Monoclinic Zr2Nb2WRe from first principles

Zr2Nb2WRe was modelled from Zr2V2WRe (C2/m; itself made from ZrVW by substitution) by replacing V by Nb.

How was it computed?
We optimised the atoms and lattice with plane-wave PBEsol, keeping the symmetry. For comparison we relaxed it with the machine-learned potential SevenNet-l3i5 and r2SCAN.

Computing times, on virtual CPUs of a shared Intel Xeon (Granite Rapids) server
Method | k-points | One run
PBEsol | 9×9×9 | 3.4 min on 1 CPU
r2SCAN | 9×9×9 | 2.9 min on 1 CPU
SevenNet-l3i5 | n/a | under 1 s on 1 CPU
One run is the wall time to compute the 6-atom cell from scratch, at fixed geometry with those k-points, plus any analysis of its bands, orbitals and charges, which differs between methods.

The density of states is a broadened average over interpolated bands, and can be 20% or more from the value at the Fermi level itself.

Where are the atoms?
The crystal is monoclinic (C2/m). Its primitive cell in fractional coordinates:
a, b, c = 5.369, 5.369, 5.327 Å; α, β, γ = 118.96°, 118.96°, 61.38°
Nb 0.5 0 0.5
Nb 0 0.5 0.5
Zr 0.6268 0.6268 0.8765
Zr 0.3732 0.3732 0.1235
W 0 0 0
Re 0 0 0.5

What is known of its stability?
At 0 K, PBEsol finds no imaginary vibration at the zone centre.

What does the calculation predict?
Property | PBEsol | SevenNet-l3i5 | r2SCAN
Formation energy (eV/atom) | −0.170 | −0.171 | −0.200
Volume per atom (Å³) | 18.57 | 19.32 | 19.03
Bulk modulus (GPa) | 195 | 193 | n/a
Density of states at E_F (states/eV per atom) | 0.63 | n/a | 0.58
Shear modulus (GPa) | 70 | 43 | n/a
Highest phonon at Γ (cm⁻¹) | 316 | 263 | n/a

It has no band gap in PBEsol.